Computed properties of Li2ScBiS4 (C2/m)

The starting structure is that of LiScS2 (R-3m), with half of the Sc replaced by Bi in one ordered arrangement.

PBEsol: plane-wave DFT (VASP), gave the structure
MACE-MPA-0: machine-learned potential, relaxed for itself

Computing times, on virtual CPUs of a shared server
Method | k-points | One run
PBEsol (VASP) | 8×8×4 | 6.1 min on 1 CPU
MACE-MPA-0 | n/a | under 1 s on 1 CPU
One run is the wall time to compute the 8-atom cell from scratch, at fixed geometry with those k-points, plus any analysis of its bands, orbitals and charges, which differs between methods.

Spin-orbit coupling is left out of the properties listed below, though the crystal holds Bi. The formation energy's elemental references include the S8 molecule.

Property | PBEsol | MACE-MPA-0
Band gap (eV) | 1.48 | n/a
Formation energy (eV/atom) | −1.285 | −1.252
Volume per atom (Å³) | 19.13 | 20.02
Bulk modulus (GPa) | 51 | 43
Harmonic-mean hole mass (m_e) | 0.66 | n/a
Shear modulus (GPa) | 31 | 22
Highest TO phonon at Γ (cm⁻¹) | 314 | 299

In PBEsol the gap is indirect; the valence edge is mainly S p and Bi s; the conduction edge is mainly Sc d.

At 0 K, PBEsol finds no imaginary vibration at the zone centre.

data_Li2ScBiS4
_symmetry_space_group_name_H-M 'C2/m'
_symmetry_Int_Tables_number 12
_cell_length_a 12.328
_cell_length_b 3.776
_cell_length_c 6.675
_cell_angle_alpha 90
_cell_angle_beta 99.9
_cell_angle_gamma 90
loop_
_atom_site_label
_atom_site_fract_x
_atom_site_fract_y
_atom_site_fract_z
Li1 0.2517 0 0.2375
S1 0.8783 0 0.1125
S2 0.6296 0 0.3512
Sc1 0 0.5 0
Bi1 0 0 0.5

Li has 6 S at 2.60 to 2.88 Å; Sc has 6 S at 2.60 Å; Bi has 6 S at 2.76 to 2.77 Å.